Relaxed structures: LaSc3N4

The Sc and La atoms of LaSc3N4 were arranged in different patterns on the sites that they share. All patterns used one cell of 16 atoms with 8 of these sites, and the atoms and the lattice relaxed.

LaSc3N4 (Pm-3m), Imma order with 50% unlike pairs, unstable to distortion according to a learned potential, relaxed in PBE:
{"group": "Pm-3m", "cell": {"a": 4.77}, "sites": [["La", "1b", 0.5, 0.5, 0.5], ["N", "1a", 0, 0, 0], ["N", "3c", 0, 0.5, 0.5], ["Sc", "3d", 0, 0, 0.5]]}

LaSc3N4 (Cmmm), Imma order with 42% unlike pairs, unstable to distortion according to a learned potential, relaxed in PBE:
{"group": "Cmmm", "cell": {"a": 6.733, "b": 9.488, "c": 3.336}, "sites": [["La", "2c", 0, 0.5, 0.5], ["N", "4g", 0.2275, 0, 0], ["N", "4j", 0, 0.2402, 0.5], ["Sc", "2d", 0, 0, 0.5], ["Sc", "4e", 0.25, 0.25, 0]]}
